Relaxed structures: CsKCa2P2

In CsKCa2P2, every P atom was replaced by As or Sb. Each began in the structure of CsKCa2P2, and the atoms and the lattice relaxed within its symmetry.

CsKCa2P2 (P4mm), relaxed in LDA (VASP):
{"group": "P4mm", "cell": {"a": 4.935, "c": 7.577}, "sites": [["Ca", "2c", 0, 0.5, 0.6234], ["Cs", "1a", 0, 0, 0.9988], ["K", "1b", 0.5, 0.5, 0.2485], ["P", "1a", 0, 0, 0.4418], ["P", "1b", 0.5, 0.5, 0.809]]}

CsKCa2As2 (P4mm), relaxed in LDA (VASP):
{"group": "P4mm", "cell": {"a": 5.03, "c": 7.763}, "sites": [["As", "1a", 0, 0, 0.4379], ["As", "1b", 0.5, 0.5, 0.8127], ["Ca", "2c", 0, 0.5, 0.6233], ["Cs", "1a", 0, 0, 0.9963], ["K", "1b", 0.5, 0.5, 0.2515]]}

CsKCa2Sb2 (P4mm), relaxed in LDA (VASP):
{"group": "P4mm", "cell": {"a": 5.262, "c": 8.283}, "sites": [["Ca", "2c", 0, 0.5, 0.6232], ["Cs", "1a", 0, 0, 0.9881], ["K", "1b", 0.5, 0.5, 0.261], ["Sb", "1a", 0, 0, 0.427], ["Sb", "1b", 0.5, 0.5, 0.8226]]}

CsKCa2As2 (P4mm), held on the lattice of CsKCa2P2, relaxed in r2SCAN (VASP):
{"group": "P4mm", "cell": {"a": 5.059, "c": 7.823}, "sites": [["As", "1a", 0, 0, 0.4365], ["As", "1b", 0.5, 0.5, 0.8142], ["Ca", "2c", 0, 0.5, 0.6233], ["Cs", "1a", 0, 0, 0.9973], ["K", "1b", 0.5, 0.5, 0.2504]]}

CsKCa2As2 (P4mm), held on the lattice of CsKCa2P2, relaxed in PBEsol (Quantum ESPRESSO):
{"group": "P4mm", "cell": {"a": 5.004, "c": 7.685}, "sites": [["As", "1a", 0, 0, 0.4345], ["As", "1b", 0.5, 0.5, 0.8164], ["Ca", "2c", 0, 0.5, 0.6235], ["Cs", "1a", 0, 0, 0.9961], ["K", "1b", 0.5, 0.5, 0.251]]}

CsKCa2As2 (P4mm), held on the lattice of CsKCa2P2, relaxed in LDA (VASP):
{"group": "P4mm", "cell": {"a": 4.935, "c": 7.577}, "sites": [["As", "1a", 0, 0, 0.4326], ["As", "1b", 0.5, 0.5, 0.8186], ["Ca", "2c", 0, 0.5, 0.6236], ["Cs", "1a", 0, 0, 0.995], ["K", "1b", 0.5, 0.5, 0.2516]]}
